Relaxed structures: VSn3S8

In a sheet of VSn3S8, every Sn atom was replaced by Zr or Hf. Each began in the structure of VSn3S8, and the atoms and the in-plane lattice relaxed within its symmetry.

A sheet of Zr3VS8, spin-polarized, relaxed in PBEsol (VASP):
12
Lattice="7.0604 0 0 -3.5302 6.1145 0 0 0 16.0249" pbc="T T F"
S 3.53 2.038 6.513
S 0 1.921 6.581
S -1.866 5.154 6.581
S 1.866 5.154 6.581
V 0 0 8.012
Zr 3.53 0 8.012
Zr -1.765 3.057 8.012
Zr 1.765 3.057 8.012
S 1.664 0.961 9.444
S 5.397 0.961 9.444
S 3.53 4.193 9.444
S 0 4.076 9.512

A sheet of Hf3VS8, spin-polarized, relaxed in PBEsol (VASP):
12
Lattice="7.0029 0 0 -3.5014 6.0647 0 0 0 16.016" pbc="T T F"
S 3.501 2.022 6.52
S 0 1.925 6.58
S -1.834 5.102 6.58
S 1.834 5.102 6.58
V 0 0 8.008
Hf 3.501 0 8.008
Hf -1.751 3.032 8.008
Hf 1.751 3.032 8.008
S 1.667 0.963 9.436
S 5.336 0.963 9.436
S 3.501 4.139 9.436
S 0 4.043 9.496
